Relaxed structures: In6P4SbAs

One point defect at a time was put into In6P4SbAs: In vacancy (site 1 of 6); Sb-on-In antisite (site 1 of 6). The perfect cell has 24 atoms. Its lattice was held, and the atoms relaxed.

A neutral In vacancy (site 1 of 6) in In6P4SbAs (Pm), 24-atom cell, relaxed in PBEsol (VASP):
23
Lattice="0 -8.5067 0 7.3755 -4.2534 0.0038 0.0054 4.2534 10.4302" pbc="T T T"
In 0.043 -4.253 0.001
P 7.325 -4.253 2.372
As 3.751 -6.391 2.502
As 3.751 -2.115 2.502
P 7.325 -8.507 2.596
In 2.335 -8.507 3.216
In 2.405 -4.253 3.26
In 6.255 -10.695 3.456
In 6.255 -6.318 3.456
P 6.178 -6.375 6.076
Sb 2.458 -4.253 6.072
P 6.178 -2.132 6.076
Sb 2.443 0 6.067
In 5.079 -4.253 7.034
In 5.096 -8.507 7.059
In 1.051 -2.135 7.293
In 1.051 2.135 7.293
P 4.961 -4.253 9.574
P 5.04 0 9.584
P 1.132 -2.246 9.788
P 1.132 2.246 9.788
In 3.681 -6.425 10.258
In 3.681 -2.082 10.258

A neutral Sb-on-In antisite (site 1 of 6) in In6P4SbAs (Pm), 24-atom cell, relaxed in PBEsol (VASP):
24
Lattice="0 -8.5067 0 7.3755 -4.2534 0.0038 0.0054 4.2534 10.4302" pbc="T T T"
Sb 7.332 -4.253 0.004
In 7.332 -8.507 0.094
As 3.743 -6.368 2.514
As 3.743 -2.139 2.514
P 7.34 -8.507 2.641
P 7.329 -4.253 2.651
In 2.426 -8.507 3.27
In 2.413 -4.253 3.327
In 6.191 -10.62 3.539
In 6.191 -6.393 3.539
Sb 2.451 0 6.038
P 6.16 -6.379 6.109
Sb 2.458 -4.253 6.106
P 6.16 -2.128 6.109
In 5.041 -8.507 6.959
In 5.063 -4.253 6.994
In 1.097 -2.111 7.123
In 1.097 2.111 7.123
P 4.966 -4.253 9.539
P 4.85 0 9.492
P 1.248 -2.033 9.661
P 1.248 2.033 9.661
In 3.724 -6.371 10.32
In 3.724 -2.136 10.32
